Relaxed structures: SrNiSnGe2

Superlattices of SrNiSnGe2 and CaNiSnGe2 were built with (110) interfaces. Each has n planes of Sr and then n of Ca, and n was varied. Indices refer to the conventional cell of the ordered crystal (I4mm). Each stands free: its atoms and lattice relaxed, so the two kinds of layer share one in-plane lattice. The two pure crystals are given unstrained, in the same structure.

SrNiSnGe2 (I4mm), relaxed in PBEsol (VASP):
{"group": "I4mm", "cell": {"a": 4.481, "c": 10.187}, "sites": [["Ge", "4b", 0, 0.5, 0.2403], ["Ni", "2a", 0, 0, 0.6567], ["Sn", "2a", 0, 0, 0.4105], ["Sr", "2a", 0, 0, 0.9982]]}

SrCaNi2Sn2Ge4 (Amm2), 1 + 1 superlattice, relaxed in PBEsol (VASP):
{"group": "Amm2", "cell": {"a": 6.284, "b": 6.296, "c": 10.151}, "sites": [["Ca", "2a", 0, 0, 0.0053], ["Ge", "8f", 0.2476, 0.2476, 0.7599], ["Ni", "2a", 0, 0, 0.3424], ["Ni", "2b", 0.5, 0, 0.8446], ["Sn", "2a", 0, 0, 0.5867], ["Sn", "2b", 0.5, 0, 0.0894], ["Sr", "2b", 0.5, 0, 0.5003]]}

SrCaNi2Sn2Ge4 (Aem2), 2 + 2 superlattice, relaxed in PBEsol (VASP):
{"group": "Aem2", "cell": {"a": 12.534, "b": 6.285, "c": 10.176}, "sites": [["Ca", "4c", 0.3746, 0.25, 0.7548], ["Ge", "4a", 0, 0, 0.008], ["Ge", "4b", 0.5, 0, 0.0121], ["Ge", "8d", 0.253, 0.0031, 0.5097], ["Ni", "4c", 0.1261, 0.25, 0.5936], ["Ni", "4c", 0.3759, 0.25, 0.0942], ["Sn", "4c", 0.1279, 0.25, 0.8389], ["Sn", "4c", 0.3787, 0.25, 0.3368], ["Sr", "4c", 0.1255, 0.25, 0.2505]]}
